Relaxed structures: MnFe4Pt2Ni

The Mn and Ni atoms of MnFe4Pt2Ni were arranged in different patterns on the sites that they share. All patterns used one cell of 24 atoms with 6 of these sites, and the atoms and the lattice relaxed.

MnFe4Pt2Ni (P2/m), Pmmm order, spin-polarized, relaxed in r2SCAN:
{"group": "P2/m", "cell": {"a": 3.742, "b": 7.391, "c": 3.808, "beta": 90.04}, "sites": [["Fe", "1d", 0.5, 0, 0], ["Fe", "1e", 0.5, 0.5, 0], ["Fe", "2i", 0, 0.2352, 0], ["Mn", "1f", 0, 0.5, 0.5], ["Ni", "1c", 0, 0, 0.5], ["Pt", "2l", 0.5, 0.2454, 0.5]]}

MnFe4Pt2Ni (started in P2/m), Pmmm order, spin-polarized, relaxed in PBEsol (doubtful):
{"group": "Pmmm", "cell": {"a": 3.624, "b": 3.732, "c": 7.213}, "sites": [["Fe", "1b", 0.5, 0, 0], ["Fe", "1d", 0.5, 0, 0.5], ["Fe", "2q", 0, 0, 0.2486], ["Mn", "1g", 0, 0.5, 0.5], ["Ni", "1e", 0, 0.5, 0], ["Pt", "2t", 0.5, 0.5, 0.251]]}

MnFe4Pt2Ni (P2/m), P2/m order, spin-polarized, relaxed in PBEsol (doubtful: it relaxed to a cell whose proportions differ from the given one's by over 8%):
{"group": "P2/m", "cell": {"a": 5.189, "b": 7.294, "c": 8.168, "beta": 106.57}, "sites": [["Fe", "1d", 0.5, 0, 0], ["Fe", "1e", 0.5, 0.5, 0], ["Fe", "2k", 0, 0.2401, 0.5], ["Fe", "2m", 0.172, 0, 0.3361], ["Fe", "2n", 0.1587, 0.5, 0.3285], ["Fe", "4o", 0.3317, 0.2479, 0.166], ["Mn", "1a", 0, 0, 0], ["Mn", "2n", 0.3383, 0.5, 0.6646], ["Ni", "1b", 0, 0.5, 0], ["Ni", "2m", 0.3312, 0, 0.6686], ["Pt", "2l", 0.5, 0.2477, 0.5], ["Pt", "4o", 0.1679, 0.2494, 0.8328]]}

MnFe4Pt2Ni (Pm), spin-polarized, relaxed in PBEsol (doubtful: it relaxed to a cell whose proportions differ from the given one's by over 8%):
{"group": "Pm", "cell": {"a": 5.203, "b": 7.277, "c": 8.181, "beta": 106.34}, "sites": [["Fe", "1a", 0.1647, 0, 0.8365], ["Fe", "1a", 0.4956, 0, 0.4924], ["Fe", "1a", 0.8382, 0, 0.1713], ["Fe", "1b", 0.1705, 0.5, 0.8415], ["Fe", "1b", 0.4977, 0.5, 0.4923], ["Fe", "1b", 0.8343, 0.5, 0.1672], ["Fe", "2c", 0.0132, 0.2476, 0.0046], ["Fe", "2c", 0.3244, 0.2406, 0.6641], ["Fe", "2c", 0.6616, 0.2475, 0.3311], ["Mn", "1a", 0.6637, 0, 0.8327], ["Mn", "1b", 0.0028, 0.5, 0.5045], ["Mn", "1b", 0.6661, 0.5, 0.8299], ["Ni", "1a", 0.3373, 0, 0.1665], ["Ni", "1a", 0.9979, 0, 0.4985], ["Ni", "1b", 0.3333, 0.5, 0.168], ["Pt", "2c", 0.1648, 0.2493, 0.3327], ["Pt", "2c", 0.5054, 0.2494, 0.0016], ["Pt", "2c", 0.8296, 0.2473, 0.6653]]}
